Crystal record: MgFeB3O7 (Cmme)

The starting structure is that of CaAlB3O7 (Cmme), with Al replaced by Fe, and Ca replaced by Mg.

VASP relaxed the atoms and the lattice in PBE+U, with PBE PAW potentials (B, O, Mg, Fe_pv), a 520 eV cutoff, Gaussian smearing of 0.05 eV, U = 5.3 eV on Fe d and 4×4×5 k-points along the computed cell's own vectors. r2SCAN was run once at that geometry, with no U, from the same starting spins. The spins are collinear and spin–orbit coupling is left out, so no moment has an orbital part. An atom's moment is the part within a sphere round it, so the atoms' moments needn't add up to the cell's. In a test, such moments on V to Ni lay typically 0.2 to 0.4 μB from measured ordered moments. In a test, a search of spin orders like the one below ended with antiparallel spins for three in four known antiferromagnets, and with parallel ones for seven in eight ferromagnets.

Computing times, on virtual CPUs of a shared server
Method | k-points | Work | Runs | Total CPU time
PBE+U (VASP) | 4×4×5 | 1 cell of 24 atoms, relaxed | 6 | 62 min
r2SCAN (VASP) | 4×4×5 | 1 cell of 24 atoms, fixed geometry | 1 | 28 min
A total includes any relaxation, mostly from another method's geometry, and further runs for band edges, spin states, other properties or references, whose cells and meshes can differ.

A machine-learned potential finds that the relaxed structure, once disturbed, distorts and gains about 53 meV per atom or more. The PBE+U formation energy is against the pure elements, each relaxed by the same method but with no U on Fe. It includes the fitted corrections of Wang et al. (2021) that the Materials Project uses: −0.687 eV for each O and −2.256 eV for each Fe. In a test on known compounds, such values lay typically 0.05 eV per atom from measured enthalpies, and over 0.18 in one case of ten. It doesn't show whether the crystal is stable against other compounds.

The crystal is orthorhombic (Cmme). Its 24-atom cell in fractional coordinates:
a, b, c = 7.113, 7.113, 4.525 Å; α, β, γ = 90°, 90°, 112.86°
B 0.86 0.14 0.4526
B 0.36 0.64 0.5474
B 0.25 0.25 0.5
B 0.64 0.36 0.4526
B 0.14 0.86 0.5474
B 0.75 0.75 0.5
O 0.1402 0.8598 0.2352
O 0.6402 0.3598 0.7648
O 0.2738 0.4263 0.6916
O 0.5737 0.7262 0.6916
O 0.2262 0.0737 0.6916
O 0.7262 0.5737 0.3084
O 0.9263 0.7738 0.6916
O 0.8598 0.1402 0.7648
O 0.4263 0.2738 0.3084
O 0.75 0.25 0.3055
O 0.25 0.75 0.6945
O 0.7738 0.9263 0.3084
O 0.0737 0.2262 0.3084
O 0.3598 0.6402 0.2352
Mg 0 0.5 0
Mg 0.5 0 0
Fe 0.5 0.5 0
Fe 0 0 0

Spin moments in μB, in the same order of atoms:
PBE+U: −0.01 0.01 0.00 0.01 −0.01 0.00 −0.10 0.10 0.07 0.07 −0.07 0.07 −0.07 −0.10 0.07 0.00 0.00 −0.07 −0.07 0.10 0.00 0.00 4.30 −4.30
r2SCAN: −0.01 0.01 0.00 0.01 −0.01 0.00 −0.13 0.13 0.08 0.08 −0.08 0.08 −0.08 −0.13 0.08 0.00 0.00 −0.08 −0.08 0.13 0.00 0.00 4.15 −4.15

Property | Method and value
Net spin moment of the 24-atom cell | PBE+U gives 0.00 μB, r2SCAN gives 0.00 μB
Formation energy | PBE+U gives −2.544 eV/atom
Volume | PBE+U gives 8.79 Å³ per atom

In PBE+U the state given has antiparallel spins that cancel, and a gap at the computed k-points. Its spins started with sizes of 5 μB on Fe. The crystal was first relaxed from a start with parallel spins, and one other pattern of signs was then tried at that geometry. That lay 14 meV per atom of Fe below the first state, so it was relaxed in its turn and is the one given. The first had parallel spins, with a net moment of 10.00 μB for this cell. An order that wasn't tried may lie lower. The relaxation kept the symmetry of the atoms and their starting spins. Any distortions of under 0.02 Å were then averaged out.